GdAuAs2 (Cmce)

The starting structure is Materials Project mp-1189241.

Method
VASP relaxed the atoms and the lattice in PBE+U, with PBE PAW potentials (As, Gd, Au), a 520 eV cutoff, Gaussian smearing of 0.1 eV, U = 6 eV on Gd f and 7×7×1 k-points along the computed cell's own vectors. The spins are collinear and spin–orbit coupling is left out, so no moment has an orbital part. An atom's moment is the part within a sphere round it, so the atoms' moments needn't add up to the cell's. In a test, a search of spin orders like the one below ended with antiparallel spins for three in four known antiferromagnets, and with parallel ones for seven in eight ferromagnets.

Computing times, on virtual CPUs of a shared server
Method | k-points | Work | Runs | Total CPU time
PBE+U (VASP) | 7×7×1 | 1 cell of 16 atoms, relaxed | 11 | 8.1 h
A total includes any relaxation, mostly from another method's geometry, and further runs for band edges, spin states, other properties or references, whose cells and meshes can differ.

The PBE+U formation energy is against the pure elements, each relaxed by the same method, and has no fitted corrections. In a test on known compounds, such values lay typically 0.05 eV per atom from measured enthalpies, and over 0.18 in one case of ten. It doesn't show whether the crystal is stable against other compounds.

Results
Net spin moment of the 16-atom cell: PBE+U gives 0.00 μB
Formation energy: PBE+U gives −0.729 eV/atom
Volume: PBE+U gives 21.14 Å³ per atom

In PBE+U the state given has antiparallel spins that cancel, and no gap or one of under 0.1 eV. Its spins started with sizes of 7 μB on Gd. The crystal was first relaxed from a start with parallel spins, and two other patterns of signs were then tried at that geometry. The lower lay 3 meV per atom of Gd below the first state, so it was relaxed in its turn and is the one given. The first had parallel spins, with a net moment of 28.05 μB for this cell. So small a difference leaves the true order open. The relaxation kept the symmetry of the atoms and their starting spins. Any distortions of under 0.02 Å were then averaged out.

Structure
The crystal is orthorhombic (Cmce). Its 16-atom cell in POSCAR format:
GdAuAs2
1.0
2.8704 -2.8842 0
2.8704 2.8842 0
0 0 20.4304
As Gd Au
8 4 4
Direct
0.2397 0.7603 0.3448
0.7603 0.2397 0.6552
0.7397 0.2603 0.1552
0.2603 0.7397 0.8448
0.2255 0.2255 0.5
0.2745 0.2745 0
0.7745 0.7745 0.5
0.7255 0.7255 0
0.739 0.261 0.3831
0.261 0.739 0.6169
0.239 0.761 0.1169
0.761 0.239 0.8831
0.2317 0.2683 0.25
0.2683 0.2317 0.75
0.7683 0.7317 0.75
0.7317 0.7683 0.25

Spin moments in μB, in the same order of atoms:
PBE+U: −0.03 0.03 0.03 −0.03 0.00 0.00 0.00 0.00 6.89 −6.89 −6.89 6.89 0.00 0.00 0.00 0.00